Relaxed structures: InGa5Al2Sb8

One point defect at a time was put into InGa5Al2Sb8: Al vacancy (site 1 of 2); Ga-on-Al antisite (site 1 of 2); Sb vacancy (site 2 of 8). The perfect cell has 32 atoms. Its lattice was held, and the atoms relaxed.

A neutral Al vacancy (site 1 of 2) in InGa5Al2Sb8 (P1), 32-atom cell, relaxed in r2SCAN:
31
Lattice="1.916 4.3752 -7.3041 1.916 -4.3752 -7.3041 -12.9811 -2.1876 -7.3074" pbc="T T T"
Ga -6.275 -2.135 -18.624
Sb -7.718 -2.214 -16.357
Ga -3.465 -2.182 -15.234
Ga -7.27 -0.004 -14.91
Ga -7.242 -4.375 -14.825
Sb -4.663 -0.005 -14.23
Ga -0.26 -0.005 -13.092
Sb -8.936 -4.382 -12.764
Sb -8.799 -0.003 -12.705
Sb 2.376 0.17 -12.665
Al -4.374 -0.009 -11.552
Al -4.357 -4.366 -11.54
Ga -8.205 -2.246 -11.319
Sb -1.757 -0.025 -10.854
Sb -5.606 -2.192 -10.586
Sb -5.588 2.191 -10.595
In 2.507 -0.13 -9.819
Ga -1.259 2.188 -9.424
Ga -1.192 -2.184 -9.338
Sb -9.637 -2.166 -9.048
Sb 1.302 2.183 -8.739
Sb 1.237 -2.189 -8.202
Ga -5.406 -2.19 -7.921
Sb -2.83 -2.183 -7.21
Sb -2.794 2.194 -7.236
Sb -6.544 0.008 -6.91
Al 1.528 2.187 -6.096
Ga -2.171 0.018 -5.791
Sb 0.456 -0.167 -5.356
Sb -3.661 0.028 -3.547
In 0.591 0.123 -2.509

A neutral Al vacancy (site 1 of 2) in InGa5Al2Sb8 (P1), 32-atom cell, relaxed in PBEsol:
31
Lattice="1.9085 4.3623 -7.2751 1.9085 -4.3623 -7.2751 -12.9205 -2.1811 -7.2759" pbc="T T T"
Ga -6.251 -2.117 -18.56
Sb -7.684 -2.212 -16.294
Ga -3.448 -2.176 -15.172
Ga -7.253 -0.004 -14.852
Ga -7.229 -4.362 -14.751
Sb -4.649 -0.007 -14.176
Ga -0.236 0.003 -13.041
Sb -8.974 -4.371 -12.728
Sb -8.765 -0.003 -12.648
Sb 2.404 0.228 -12.64
Al -4.318 -4.353 -11.491
Al -4.345 -0.011 -11.505
Ga -8.181 -2.252 -11.286
Sb -1.73 -0.031 -10.806
Sb -5.589 -2.19 -10.551
Sb -5.562 2.187 -10.556
In 2.492 -0.144 -9.792
Ga -1.248 2.181 -9.383
Ga -1.16 -2.176 -9.281
Sb -9.598 -2.156 -9.013
Sb 1.309 2.176 -8.702
Sb 1.255 -2.18 -8.098
Ga -5.396 -2.184 -7.895
Sb -2.823 -2.176 -7.181
Sb -2.772 2.188 -7.198
Sb -6.524 0.009 -6.882
Al 1.503 2.182 -6.052
Ga -2.139 0.01 -5.769
Sb 0.493 -0.223 -5.36
Sb -3.618 0.034 -3.526
In 0.58 0.138 -2.51

A neutral Ga-on-Al antisite (site 1 of 2) in InGa5Al2Sb8 (P1), 32-atom cell, relaxed in r2SCAN:
32
Lattice="1.916 4.3752 -7.3041 1.916 -4.3752 -7.3041 -12.9811 -2.1876 -7.3074" pbc="T T T"
Ga -6.266 -2.186 -18.575
In -10.406 -2.183 -17.047
Sb -7.689 -2.186 -16.325
Ga -3.474 -2.188 -15.225
Ga -7.215 -4.375 -14.883
Ga -7.206 0 -14.881
Sb -4.626 0 -14.22
Ga -0.315 0.003 -13.112
Sb -8.78 -4.376 -12.708
Sb -8.768 0 -12.705
Sb 2.291 0.008 -12.509
Al -4.393 -4.375 -11.557
Al -4.395 0 -11.556
Ga -8.183 -2.189 -11.272
Sb -1.796 -0.002 -10.881
Sb -5.596 -2.189 -10.585
Sb -5.594 2.189 -10.584
In -12.322 -2.191 -9.742
Ga -1.295 -2.188 -9.426
Ga -1.302 2.187 -9.432
Sb -9.606 -2.19 -9.021
Sb 1.251 -2.187 -8.685
Sb 1.241 2.188 -8.689
Ga -5.393 -2.187 -7.922
Sb -2.81 -2.187 -7.235
Sb -2.807 2.187 -7.233
Sb -6.548 0 -6.917
Ga 1.595 -2.187 -6.087
Al 1.596 2.188 -6.086
Ga -2.229 -0.003 -5.808
Sb 0.376 -0.007 -5.205
Sb -3.711 0.001 -3.578

A neutral Ga-on-Al antisite (site 1 of 2) in InGa5Al2Sb8 (P1), 32-atom cell, relaxed in PBEsol:
32
Lattice="1.9085 4.3623 -7.2751 1.9085 -4.3623 -7.2751 -12.9205 -2.1811 -7.2759" pbc="T T T"
Ga -6.234 -2.18 -18.499
In -10.353 -2.177 -16.98
Sb -7.651 -2.18 -16.258
Ga -3.457 -2.182 -15.165
Ga -7.185 -4.363 -14.821
Ga -7.176 -0.001 -14.819
Sb -4.604 0 -14.166
Ga -11.324 -4.362 -13.337
Al -11.324 0.001 -13.334
Ga -0.316 0.002 -13.061
Sb -8.735 -4.363 -12.651
Sb -8.72 0 -12.647
Sb 2.281 0.01 -12.464
Al -4.368 -4.361 -11.511
Al -4.371 0 -11.51
Ga -8.145 -2.184 -11.225
Sb -1.781 -0.003 -10.835
Sb -5.568 -2.182 -10.542
Sb -5.566 2.184 -10.54
In -12.262 -2.184 -9.704
Ga -1.292 -2.182 -9.386
Ga -1.3 2.18 -9.394
Sb -9.559 -2.184 -8.982
Sb 1.247 -2.18 -8.651
Sb 1.236 2.181 -8.656
Ga -5.37 -2.18 -7.892
Sb -2.799 -2.181 -7.204
Sb -2.794 2.18 -7.202
Sb -6.519 0.001 -6.892
Ga -2.221 -0.003 -5.785
Sb 0.374 -0.008 -5.188
Sb -3.687 0.002 -3.561

A neutral Sb vacancy (site 2 of 8) in InGa5Al2Sb8 (P1), 32-atom cell, relaxed in r2SCAN:
31
Lattice="1.916 4.3752 -7.3041 1.916 -4.3752 -7.3041 -12.9811 -2.1876 -7.3074" pbc="T T T"
Ga -6.596 -2.211 -18.465
In -9.384 -1.974 -16.934
Ga -3.474 -2.175 -15.226
Ga -7.479 -0.189 -15.051
Ga -7.158 -4.778 -14.637
Sb -4.806 -0.058 -14.289
Ga -0.258 0.018 -13.068
Sb -8.862 -4.348 -12.681
Sb -8.845 -0.003 -12.731
Sb 2.351 0.054 -12.375
Al -4.512 0.031 -11.604
Al -4.428 -4.423 -11.492
Ga -8.186 -2.152 -11.291
Sb -1.88 0.041 -10.93
Sb -5.609 -2.192 -10.587
Sb -5.785 2.177 -10.563
Ga -1.186 -2.089 -9.457
Ga -1.22 2.168 -9.441
Sb -9.701 -2.232 -9.095
Sb 1.449 -1.839 -8.816
Sb 1.379 2.055 -8.774
Ga -5.4 -2.277 -7.923
Sb -2.767 -2.205 -7.262
Sb -2.776 2.202 -7.235
Sb -6.497 -0.051 -6.88
Al 1.524 -2.161 -6.191
Al 1.525 2.228 -6.128
Ga -2.263 -0.008 -5.807
Sb 0.331 0.023 -5.202
Sb -3.697 0.023 -3.533
In 0.508 0.09 -2.395

A neutral Sb vacancy (site 2 of 8) in InGa5Al2Sb8 (P1), 32-atom cell, relaxed in PBEsol:
31
Lattice="1.9085 4.3623 -7.2751 1.9085 -4.3623 -7.2751 -12.9205 -2.1811 -7.2759" pbc="T T T"
Ga -6.429 -2.176 -18.533
In -8.917 -2.176 -16.652
Ga -3.447 -2.175 -15.161
Ga -7.322 -4.328 -14.899
Ga -7.38 -0.061 -14.934
Sb -4.754 -0.028 -14.235
Ga -0.228 0.008 -12.975
Sb -8.835 -4.328 -12.685
Sb -8.834 -0.034 -12.677
Sb 2.351 0.006 -12.144
Al -4.497 0.018 -11.56
Al -4.415 -4.385 -11.517
Ga -8.192 -2.186 -11.235
Sb -1.883 0.006 -10.869
Sb -5.61 -2.191 -10.549
Sb -5.715 2.189 -10.54
Ga -1.203 -2.123 -9.389
Ga -1.183 2.127 -9.393
Sb -9.688 -2.177 -9.046
Sb 1.412 -1.832 -8.764
Sb 1.424 1.855 -8.761
Ga -5.413 -2.202 -7.889
Sb -2.785 -2.207 -7.207
Sb -2.749 2.205 -7.201
Sb -6.6 0.012 -6.926
Al 1.472 -2.215 -6.117
Al 1.473 2.219 -6.108
Ga -2.259 -0.007 -5.783
Sb 0.31 0 -5.158
Sb -3.69 -0.002 -3.521
In 0.459 0.014 -2.349
